HfZrSnN (P-6m2)

The starting structure is a calculated one from the Open Quantum Materials Database.

Method
Our DFT code relaxed the cell in r2SCAN, with our DFT code's soft PAW datasets, plane waves to 500 eV, Gaussian smearing of 0.1 eV. A copy was also relaxed with PBEsol (our DFT code).

Computing times, on virtual CPUs of a shared AMD EPYC server
Method | k-points | One run
r2SCAN (our DFT code) | 12×12×3 | 66 s on 1 CPU
PBEsol (our DFT code) | 12×12×3 | 44 s on 1 CPU
r2SCAN-L (VASP) | 12×12×3 | not given
LAK (VASP) | 12×12×3 | not given
HSE06 (our DFT code) | 10×10×3 | 44 s on 6 CPUs
One run is the wall time to compute the 8-atom cell from scratch, at fixed geometry with those k-points, plus any analysis of its bands, orbitals and charges, which differs between methods.

The resistivity is only the part that phonons cause in a perfect, ordered crystal, by the Boltzmann equation with harmonic phonons and no thermal expansion. In tests, half of 74 compounds measured 1.1 to 2 times r2SCAN's value, or 1.2 to 2.1 times PBEsol's, in part from their defects. A quarter measured more, carbides often several times as much, and a few about a third less than was computed. Spin-orbit coupling is left out, and can matter with Hf: in tests with Ta, W, Re, Ir and Pt, leaving it out put the resistivity 4 to 36% low. The mean over directions is the inverse of the mean conductivity, and is near a polycrystal's value.

Properties
Property | Method and value
Formation energy (eV/atom) | r2SCAN gives −1.161, PBEsol gives −1.218
Volume per atom (Å³) | r2SCAN gives 16.98, PBEsol gives 16.60
Resistivity from phonons at 300 K (mean over directions), in μΩ cm | r2SCAN gives 20.5, PBEsol gives 16.1
Bulk modulus (GPa) | PBEsol gives 155

It has no band gap in r2SCAN, and the states at the Fermi level are mainly Zr d and Hf d. It has none in HSE06 either.

Stability
At 0 K, r2SCAN finds no imaginary vibration in a supercell of 400 atoms.

Structure
The crystal is hexagonal (P-6m2). Its primitive cell in JSON:
{"lattice_angstrom": [[3.2796, 0.0, 0.0], [-1.6398, 2.8403, 0.0], [0.0, 0.0, 14.583]], "species": ["N", "N", "Zr", "Zr", "Sn", "Sn", "Hf", "Hf"], "fractional": [[0.6667, 0.3333, 0.256], [0.6667, 0.3333, 0.744], [0.3333, 0.6667, 0.1659], [0.3333, 0.6667, 0.8341], [0.0, 0.0, 0.0], [0.3333, 0.6667, 0.5], [0.0, 0.0, 0.337], [0.0, 0.0, 0.663]]}